Relaxed structures: VMnSe2

In VMnSe2, every Mn atom was replaced by Cr or Zn. Each began in the structure of VMnSe2, and the atoms and the lattice relaxed within its symmetry.

VMnSe2 (P-4m2), spin-polarized, relaxed in rVV10:
{"group": "P-4m2", "cell": {"a": 3.631, "c": 6.093}, "sites": [["Mn", "1a", 0, 0, 0], ["Se", "2g", 0, 0.5, 0.7228], ["V", "1b", 0.5, 0.5, 0]]}

VZnSe2 (P-4m2), held on the lattice of VMnSe2, spin-polarized, relaxed in rVV10:
{"group": "P-4m2", "cell": {"a": 3.631, "c": 6.092}, "sites": [["Se", "2g", 0, 0.5, 0.711], ["V", "1b", 0.5, 0.5, 0], ["Zn", "1a", 0, 0, 0]]}
